Li3CeP2 (P-3m1)

Li3CeP2 was modelled from Li3CeSb2 (P-3m1) by replacing Sb by P.

Structure relaxed by PBEsol in the program VASP. Also run on that structure: TASK (VASP). Relaxed separately: the machine-learned potential SevenNet-0 and r2SCAN (GPAW).

Computing times, on virtual CPUs of a shared Intel Xeon server
Method | k-points | One run
PBEsol (VASP) | 9×9×5 | not given
r2SCAN (GPAW) | 9×9×5 | 1.9 min on 6 CPUs
TASK (VASP) | 9×9×5 | not given
HSE06 (VASP) | 10×10×6 | not given
sX-LDA (VASP) | 5×5×3 | not given
SevenNet-0 | n/a | under 1 s on 1 CPU
One run is the wall time to compute the 6-atom cell from scratch, at fixed geometry with those k-points, plus any analysis of its bands, orbitals and charges, which differs between methods. HSE06 (VASP) takes its exact exchange from every second k-point along each axis.

The formation energy's elemental references include orthorhombic P. TASK is a meta-GGA for band gaps, whose exchange depends strongly on the kinetic energy density, with LDA correlation. The density of states is a broadened average over interpolated bands, and can be 20% or more from the value at the Fermi level itself. Bulk Li3CeP2 was computed with parallel spins. At its relaxed geometry under PBEsol, the lower of two antiparallel starts ends within 15 meV per magnetic atom, so the true order is left open.

The crystal is trigonal (P-3m1). Its primitive cell in POSCAR format:
Li3CeP2
1.0
2.0556 3.5605 0
2.0556 -3.5605 0
0 0 -6.6839
Li P Ce
3 2 1
Direct
0 0 0
0.3333 0.6667 0.1456
0.6667 0.3333 0.8544
0.3333 0.6667 0.7559
0.6667 0.3333 0.2441
0 0 0.5

Formation energy (eV/atom): PBEsol gives −0.949, SevenNet-0 gives −0.971, r2SCAN gives −1.080
Spin moment per atom (μB): PBEsol gives 0.15, r2SCAN gives 0.16, TASK gives 0.16
Volume per atom (Å³): PBEsol gives 16.31, SevenNet-0 gives 16.99, r2SCAN gives 17.11
Bulk modulus (GPa): SevenNet-0 gives 55
Density of states at E_F (states/eV per atom): PBEsol gives 1.15, r2SCAN gives 1.34, TASK gives 0.35

It has no band gap in PBEsol, and the states at the Fermi level are mainly Ce f. In GPAW, PBEsol gives a density of states at E_F of 1.74 states/eV per atom.

At 0 K, SevenNet-0 finds it unstable, with imaginary vibration in a supercell of 48 atoms (down to 34i cm⁻¹).